Magnetic moments of EuRh3Ge7 (R-3c)

The starting structure is Materials Project mp-1191926.

Method
VASP relaxed the atoms and the lattice in PBE+U, with PBE PAW potentials (Ge_d, Rh_pv, Eu), a 520 eV cutoff, Gaussian smearing of 0.1 eV, U = 6 eV on Eu f and 4×4×4 k-points along the computed cell's own vectors. The spins are collinear and spin–orbit coupling is left out, so no moment has an orbital part. An atom's moment is the part within a sphere round it, so the atoms' moments needn't add up to the cell's. In a test, a search of spin orders like the one below ended with antiparallel spins for three in four known antiferromagnets, and with parallel ones for seven in eight ferromagnets.

Computing times, on virtual CPUs of a shared Intel Xeon server
Method | k-points | Work | Runs | Total CPU time
PBE+U (VASP) | 4×4×4 | 1 cell of 22 atoms, relaxed | 3 | 15 h
A total includes any relaxation, mostly from another method's geometry, and further runs for band edges, spin states, other properties or references, whose cells and meshes can differ.

The PBE+U formation energy is against the pure elements, each relaxed by the same method, and has no fitted corrections. In a test on known compounds, such values lay typically 0.05 eV per atom from measured enthalpies, and over 0.18 in one case of ten. It doesn't show whether the crystal is stable against other compounds.

Structure
The crystal is trigonal, R-3c (No. 167, hexagonal axes), with a = 7.986 Å, c = 21.012 Å. These and the sites are of the conventional cell, and the computed one has 22 atoms.

Element | Site | Position | Spin moment in PBE+U (μB)
Ge | 36f | 0.0132, 0.2095, 0.1362 | 0.00
Ge | 6a | 0, 0, 1/4 | 0.00
Rh | 18e | 0, 0.3163, 1/4 | −0.01
Eu | 6b | 0, 0, 0 | 6.69

Results
Property | Method and value
Net spin moment of the 22-atom cell | PBE+U gives 13.96 μB
Formation energy | PBE+U gives −0.467 eV/atom
Volume | PBE+U gives 17.59 Å³ per atom

In PBE+U the state given has parallel spins, and no gap or one of under 0.1 eV. Its spins started with sizes of 7 μB on Eu. The crystal was first relaxed from a start with parallel spins, and one other pattern of signs was then tried at that geometry. The first state is the one given. The other had antiparallel spins that cancel, and lay within 1 meV per atom of Eu of it, above or below. So small a difference leaves the true order open. The relaxation kept the symmetry of the atoms and their starting spins. Any distortions of under 0.02 Å were then averaged out.